Relaxed structures: WAu5Pd2

In WAu5Pd2, a fraction x of the Pd atoms was replaced by Zn. Every composition used one cell of 16 atoms with 4 of these sites, and the atoms and the lattice relaxed.

WAu5Pd2 (Fmmm), relaxed in r2SCAN (VASP):
{"group": "Fmmm", "cell": {"a": 6.022, "b": 8.0, "c": 11.051}, "sites": [["Au", "4b", 0, 0, 0.5], ["Au", "16j", 0.25, 0.25, 0.1247], ["Pd", "8i", 0, 0, 0.2375], ["W", "4a", 0, 0, 0]]}

W2Au10ZnPd3 (Amm2), relaxed in PBEsol (VASP):
{"group": "Amm2", "cell": {"a": 5.887, "b": 7.861, "c": 11.145}, "sites": [["Au", "2a", 0, 0, 0.4974], ["Au", "2b", 0.5, 0, 0.0038], ["Au", "8f", 0.2477, 0.2498, 0.1246], ["Au", "8f", 0.2542, 0.2467, 0.3749], ["Pd", "2a", 0, 0, 0.2396], ["Pd", "2a", 0, 0, 0.7613], ["Pd", "2b", 0.5, 0, 0.7421], ["W", "2a", 0, 0, 0.9975], ["W", "2b", 0.5, 0, 0.5061], ["Zn", "2b", 0.5, 0, 0.2538]]}

WAu5ZnPd (Fmm2), relaxed in r2SCAN (VASP):
{"group": "Fmm2", "cell": {"a": 5.86, "b": 7.746, "c": 11.669}, "sites": [["Au", "4a", 0, 0, 0.5016], ["Au", "8b", 0.25, 0.25, 0.1256], ["Au", "8b", 0.25, 0.25, 0.3757], ["Pd", "4a", 0, 0, 0.7595], ["W", "4a", 0, 0, 0.9942], ["Zn", "4a", 0, 0, 0.2421]]}

WAu5ZnPd (Fmm2), relaxed in PBEsol (VASP):
{"group": "Fmm2", "cell": {"a": 5.794, "b": 7.72, "c": 11.529}, "sites": [["Au", "4a", 0, 0, 0.5014], ["Au", "8b", 0.25, 0.25, 0.1254], ["Au", "8b", 0.25, 0.25, 0.3756], ["Pd", "4a", 0, 0, 0.7582], ["W", "4a", 0, 0, 0.9944], ["Zn", "4a", 0, 0, 0.244]]}

W2Au10Zn3Pd (Amm2), relaxed in PBEsol (VASP):
{"group": "Amm2", "cell": {"a": 5.873, "b": 7.602, "c": 11.53}, "sites": [["Au", "2a", 0, 0, 0.4992], ["Au", "2b", 0.5, 0, 0.0013], ["Au", "8f", 0.2479, 0.2465, 0.1261], ["Au", "8f", 0.2536, 0.2475, 0.3745], ["Pd", "2a", 0, 0, 0.7585], ["W", "2a", 0, 0, 0.9947], ["W", "2b", 0.5, 0, 0.5004], ["Zn", "2a", 0, 0, 0.2464], ["Zn", "2b", 0.5, 0, 0.2533], ["Zn", "2b", 0.5, 0, 0.7435]]}

WAu5Zn2 (Fmmm), relaxed in r2SCAN (VASP):
{"group": "Fmmm", "cell": {"a": 6.02, "b": 7.391, "c": 11.833}, "sites": [["Au", "4b", 0, 0, 0.5], ["Au", "16j", 0.25, 0.25, 0.1273], ["W", "4a", 0, 0, 0], ["Zn", "8i", 0, 0, 0.2443]]}

WAu5Zn2 (Fmmm), relaxed in PBEsol (VASP):
{"group": "Fmmm", "cell": {"a": 5.949, "b": 7.393, "c": 11.696}, "sites": [["Au", "4b", 0, 0, 0.5], ["Au", "16j", 0.25, 0.25, 0.1271], ["W", "4a", 0, 0, 0], ["Zn", "8i", 0, 0, 0.2452]]}
